Relaxed structures: Ga2AlN2P

Biaxial strain was applied to Ga2AlN2P in the (100) plane. Positive strain is tensile. Indices refer to the conventional cell of the ordered crystal (Imm2). The atoms and the rest of the lattice relaxed, so that the only stress is the imposed one.

Ga2AlN2P (Imm2), relaxed in HSE06 (VASP):
{"group": "Imm2", "cell": {"a": 3.386, "b": 10.129, "c": 4.79}, "sites": [["Al", "2a", 0, 0, 0.931], ["Ga", "4d", 0, 0.3134, 0.029], ["N", "4d", 0, 0.1689, 0.7555], ["P", "2b", 0, 0.5, 0.7501]]}

Ga2AlN2P (Imm2), relaxed in WC (GPAW):
{"group": "Imm2", "cell": {"a": 3.412, "b": 10.194, "c": 4.827}, "sites": [["Al", "2a", 0, 0, 0.9319], ["Ga", "4d", 0, 0.3139, 0.029], ["N", "4d", 0, 0.1677, 0.7559], ["P", "2b", 0, 0.5, 0.7483]]}

Ga2AlN2P (Imm2), +0.5% biaxial strain in the (100) plane, relaxed in HSE06 (VASP):
{"group": "Imm2", "cell": {"a": 3.377, "b": 10.179, "c": 4.813}, "sites": [["Al", "2a", 0, 0, 0.9309], ["Ga", "4d", 0, 0.3134, 0.0283], ["N", "4d", 0, 0.1688, 0.756], ["P", "2b", 0, 0.5, 0.7506]]}

Ga2AlN2P (Imm2), +0.5% biaxial strain in the (100) plane, relaxed in PBEsol (VASP):
{"group": "Imm2", "cell": {"a": 3.375, "b": 10.193, "c": 4.805}, "sites": [["Al", "2a", 0, 0, 0.07], ["Ga", "4d", 0, 0.3133, 0.9718], ["N", "4d", 0, 0.1692, 0.2444], ["P", "2b", 0, 0.5, 0.2476]]}

Ga2AlN2P (Imm2), +0.5% biaxial strain in the (100) plane, relaxed in r2SCAN (VASP):
{"group": "Imm2", "cell": {"a": 3.387, "b": 10.187, "c": 4.817}, "sites": [["Al", "2a", 0, 0, 0.9323], ["Ga", "4d", 0, 0.314, 0.0274], ["N", "4d", 0, 0.1683, 0.7563], ["P", "2b", 0, 0.5, 0.7504]]}

Ga2AlN2P (Imm2), +0.5% biaxial strain in the (100) plane, relaxed in WC (GPAW):
{"group": "Imm2", "cell": {"a": 3.401, "b": 10.246, "c": 4.851}, "sites": [["Al", "2a", 0, 0, 0.9315], ["Ga", "4d", 0, 0.3139, 0.0283], ["N", "4d", 0, 0.1676, 0.7565], ["P", "2b", 0, 0.5, 0.7489]]}

Ga2AlN2P (Imm2), +0.5% biaxial strain in the (100) plane, relaxed in r2SCAN+D4 (VASP):
{"group": "Imm2", "cell": {"a": 3.372, "b": 10.154, "c": 4.802}, "sites": [["Al", "2a", 0, 0, 0.9321], ["Ga", "4d", 0, 0.3138, 0.0275], ["N", "4d", 0, 0.1684, 0.7561], ["P", "2b", 0, 0.5, 0.7508]]}

Ga2AlN2P (Imm2), +1% biaxial strain in the (100) plane, relaxed in HSE06 (VASP):
{"group": "Imm2", "cell": {"a": 3.37, "b": 10.23, "c": 4.837}, "sites": [["Al", "2a", 0, 0, 0.0691], ["Ga", "4d", 0, 0.3134, 0.9724], ["N", "4d", 0, 0.1687, 0.2435], ["P", "2b", 0, 0.5, 0.249]]}

Ga2AlN2P (Imm2), +1% biaxial strain in the (100) plane, relaxed in PBEsol (VASP):
{"group": "Imm2", "cell": {"a": 3.366, "b": 10.244, "c": 4.829}, "sites": [["Al", "2a", 0, 0, 0.9299], ["Ga", "4d", 0, 0.3133, 0.0276], ["N", "4d", 0, 0.1691, 0.7561], ["P", "2b", 0, 0.5, 0.7529]]}

Ga2AlN2P (Imm2), +1% biaxial strain in the (100) plane, relaxed in r2SCAN (VASP):
{"group": "Imm2", "cell": {"a": 3.378, "b": 10.237, "c": 4.841}, "sites": [["Al", "2a", 0, 0, 0.9323], ["Ga", "4d", 0, 0.314, 0.0267], ["N", "4d", 0, 0.1682, 0.7567], ["P", "2b", 0, 0.5, 0.7508]]}

Ga2AlN2P (Imm2), +1% biaxial strain in the (100) plane, relaxed in WC (GPAW):
{"group": "Imm2", "cell": {"a": 3.392, "b": 10.297, "c": 4.875}, "sites": [["Al", "2a", 0, 0, 0.9314], ["Ga", "4d", 0, 0.3139, 0.0275], ["N", "4d", 0, 0.1676, 0.757], ["P", "2b", 0, 0.5, 0.7495]]}

Ga2AlN2P (Imm2), +1% biaxial strain in the (100) plane, relaxed in r2SCAN+D4 (VASP):
{"group": "Imm2", "cell": {"a": 3.364, "b": 10.205, "c": 4.826}, "sites": [["Al", "2a", 0, 0, 0.068], ["Ga", "4d", 0, 0.3139, 0.9732], ["N", "4d", 0, 0.1683, 0.2434], ["P", "2b", 0, 0.5, 0.2488]]}

Ga2AlN2P (Imm2), +1.5% biaxial strain in the (100) plane, relaxed in HSE06 (VASP):
{"group": "Imm2", "cell": {"a": 3.361, "b": 10.281, "c": 4.861}, "sites": [["Al", "2a", 0, 0, 0.9308], ["Ga", "4d", 0, 0.3135, 0.027], ["N", "4d", 0, 0.1687, 0.7569], ["P", "2b", 0, 0.5, 0.7514]]}

Ga2AlN2P (Imm2), +1.5% biaxial strain in the (100) plane, relaxed in PBEsol (VASP):
{"group": "Imm2", "cell": {"a": 3.358, "b": 10.295, "c": 4.852}, "sites": [["Al", "2a", 0, 0, 0.9298], ["Ga", "4d", 0, 0.3133, 0.0269], ["N", "4d", 0, 0.169, 0.7565], ["P", "2b", 0, 0.5, 0.7533]]}

Ga2AlN2P (Imm2), +1.5% biaxial strain in the (100) plane, relaxed in r2SCAN (VASP):
{"group": "Imm2", "cell": {"a": 3.37, "b": 10.288, "c": 4.865}, "sites": [["Al", "2a", 0, 0, 0.9323], ["Ga", "4d", 0, 0.314, 0.0261], ["N", "4d", 0, 0.1681, 0.7572], ["P", "2b", 0, 0.5, 0.7512]]}

Ga2AlN2P (Imm2), +1.5% biaxial strain in the (100) plane, relaxed in WC (GPAW):
{"group": "Imm2", "cell": {"a": 3.382, "b": 10.348, "c": 4.899}, "sites": [["Al", "2a", 0, 0, 0.0687], ["Ga", "4d", 0, 0.3139, 0.9731], ["N", "4d", 0, 0.1675, 0.2425], ["P", "2b", 0, 0.5, 0.2501]]}

Ga2AlN2P (Imm2), +1.5% biaxial strain in the (100) plane, relaxed in r2SCAN+D4 (VASP):
{"group": "Imm2", "cell": {"a": 3.356, "b": 10.255, "c": 4.85}, "sites": [["Al", "2a", 0, 0, 0.9319], ["Ga", "4d", 0, 0.314, 0.0262], ["N", "4d", 0, 0.1682, 0.7571], ["P", "2b", 0, 0.5, 0.7515]]}

Ga2AlN2P (Imm2), +1.5% biaxial strain in the (100) plane, other dimensions held, relaxed in HSE06 (VASP):
{"group": "Imm2", "cell": {"a": 3.386, "b": 10.281, "c": 4.861}, "sites": [["Al", "2a", 0, 0, 0.0687], ["Ga", "4d", 0, 0.3135, 0.9727], ["N", "4d", 0, 0.1686, 0.2433], ["P", "2b", 0, 0.5, 0.2493]]}

Ga2AlN2P (Imm2), +1.5% biaxial strain in the (100) plane, other dimensions held, relaxed in PBEsol (VASP):
{"group": "Imm2", "cell": {"a": 3.385, "b": 10.295, "c": 4.852}, "sites": [["Al", "2a", 0, 0, 0.9303], ["Ga", "4d", 0, 0.3134, 0.0273], ["N", "4d", 0, 0.169, 0.7563], ["P", "2b", 0, 0.5, 0.7525]]}

Ga2AlN2P (Imm2), +1.5% biaxial strain in the (100) plane, other dimensions held, relaxed in r2SCAN (VASP):
{"group": "Imm2", "cell": {"a": 3.396, "b": 10.288, "c": 4.865}, "sites": [["Al", "2a", 0, 0, 0.9327], ["Ga", "4d", 0, 0.3141, 0.0264], ["N", "4d", 0, 0.1681, 0.757], ["P", "2b", 0, 0.5, 0.7505]]}

Ga2AlN2P (Imm2), +1.5% biaxial strain in the (100) plane, other dimensions held, relaxed in WC (GPAW):
{"group": "Imm2", "cell": {"a": 3.412, "b": 10.348, "c": 4.899}, "sites": [["Al", "2a", 0, 0, 0.9318], ["Ga", "4d", 0, 0.314, 0.0274], ["N", "4d", 0, 0.1675, 0.7571], ["P", "2b", 0, 0.5, 0.7491]]}

Ga2AlN2P (Imm2), +1.5% biaxial strain in the (100) plane, other dimensions held, relaxed in r2SCAN+D4 (VASP):
{"group": "Imm2", "cell": {"a": 3.381, "b": 10.255, "c": 4.85}, "sites": [["Al", "2a", 0, 0, 0.9324], ["Ga", "4d", 0, 0.314, 0.0265], ["N", "4d", 0, 0.1682, 0.7569], ["P", "2b", 0, 0.5, 0.7508]]}
